Relaxed structures: CsH4MnO2F4

One point defect at a time was put into CsH4MnO2F4: H vacancy (site 2 of 2); F vacancy (site 2 of 2). The perfect cell has 24 atoms. Its lattice was held, and the atoms relaxed.

CsH4MnO2F4 (C2/c), spin-polarized, relaxed in PBEsol (VASP):
{"group": "C2/c", "cell": {"a": 11.887, "b": 6.552, "c": 9.273, "beta": 123.11}, "sites": [["Cs", "4e", 0, 0.2773, 0.75], ["F", "8f", 0.0928, 0.33, 0.4817], ["F", "8f", 0.2354, 0.0093, 0.0708], ["H", "8f", 0.0453, 0.2119, 0.1485], ["H", "8f", 0.1727, 0.0867, 0.1739], ["Mn", "4d", 0.25, 0.25, 0.5], ["O", "8f", 0.1282, 0.1347, 0.2334]]}

A neutral H vacancy (site 2 of 2) in CsH4MnO2F4 (C2/c), 24-atom cell, spin-polarized, relaxed in PBEsol (VASP):
23
Lattice="0 -6.5518 0 -5.9431 3.2759 0.0627 -0.9597 3.2759 -7.7575" pbc="T T T"
O -2.625 0.606 -7.628
O -5.306 3.703 -7.467
H -3.458 0.903 -7.168
H -2.089 0.087 -6.971
F -4.76 1.409 -6.307
F -1.04 -0.654 -5.859
Mn -5.219 3.115 -5.805
F -3.45 3.562 -5.628
F -5.64 4.793 -5.174
H -2.381 2.842 -4.674
H -0.983 2.02 -4.521
O -1.795 2.348 -4.037
O -5.103 2.462 -3.89
Cs -3.475 -0.286 -3.626
H -5.915 2.111 -3.406
H -4.485 2.934 -3.242
F -1.116 -1.763 -2.557
F -3.483 -2.977 -2.225
Mn -1.668 -3.466 -1.973
F -5.818 -0.645 -1.623
F -2.15 1.431 -1.453
H -4.911 -0.105 -0.344
Cs -5.91 3.19 -0.057

A neutral F vacancy (site 2 of 2) in CsH4MnO2F4 (C2/c), 24-atom cell, spin-polarized, relaxed in PBEsol (VASP):
23
Lattice="0 -6.5518 0 -5.9431 3.2759 0.0627 -0.9597 3.2759 -7.7575" pbc="T T T"
Cs -1.095 3.32 -7.75
O -2.581 0.489 -7.676
H -3.379 0.845 -7.179
H -1.951 0.048 -7.027
F -4.552 1.43 -6.316
F -0.957 -0.674 -6.084
Mn -5.126 3.151 -5.802
F -3.349 3.679 -5.512
F -5.751 4.877 -5.365
H -2.362 2.902 -4.548
H -0.971 2.076 -4.428
O -1.761 -4.139 -3.907
Cs -3.629 -0.256 -3.879
O -5.201 2.495 -3.711
H -6.079 2.259 -3.266
H -4.538 2.625 -2.972
F -1.373 -1.408 -2.505
Mn -1.626 -3.316 -1.951
F -3.546 -3.978 -1.696
F -5.735 -0.81 -1.66
H -4.702 -0.052 -0.776
H -3.798 1.282 -0.686
O -4.032 0.441 -0.2
